Relaxed structures: Li2Se

In Li2Se, a fraction x of the Li atoms was replaced by Na. Every composition used one cell of 12 atoms with 8 of these sites, and the atoms and the lattice relaxed.

NaLi7Se4 (P-43m), relaxed in PBEsol (GPAW):
{"group": "P-43m", "cell": {"a": 6.097}, "sites": [["Li", "1a", 0, 0, 0], ["Li", "3c", 0, 0.5, 0.5], ["Li", "3d", 0, 0, 0.5], ["Na", "1b", 0.5, 0.5, 0.5], ["Se", "4e", 0.2411, 0.2411, 0.2411]]}

NaLi7Se4 (P-43m), relaxed in LDA (Quantum ESPRESSO):
{"group": "P-43m", "cell": {"a": 5.976}, "sites": [["Li", "1a", 0, 0, 0], ["Li", "3c", 0, 0.5, 0.5], ["Li", "3d", 0, 0, 0.5], ["Na", "1b", 0.5, 0.5, 0.5], ["Se", "4e", 0.2405, 0.2405, 0.2405]]}

NaLi7Se4 (P-43m), relaxed in r2SCAN (VASP):
{"group": "P-43m", "cell": {"a": 6.105}, "sites": [["Li", "1a", 0, 0, 0], ["Li", "3c", 0, 0.5, 0.5], ["Li", "3d", 0, 0, 0.5], ["Na", "1b", 0.5, 0.5, 0.5], ["Se", "4e", 0.2413, 0.2413, 0.2413]]}

NaLiSe (F-43m), relaxed in PBEsol (GPAW):
{"group": "F-43m", "cell": {"a": 6.431}, "sites": [["Li", "4d", 0.25, 0.25, 0.75], ["Na", "4c", 0.25, 0.25, 0.25], ["Se", "4a", 0, 0, 0]]}

Na7LiSe4 (P-43m), relaxed in PBEsol (GPAW):
{"group": "P-43m", "cell": {"a": 6.688}, "sites": [["Li", "1b", 0.5, 0.5, 0.5], ["Na", "1a", 0, 0, 0], ["Na", "3c", 0, 0.5, 0.5], ["Na", "3d", 0, 0, 0.5], ["Se", "4e", 0.2573, 0.2573, 0.7427]]}
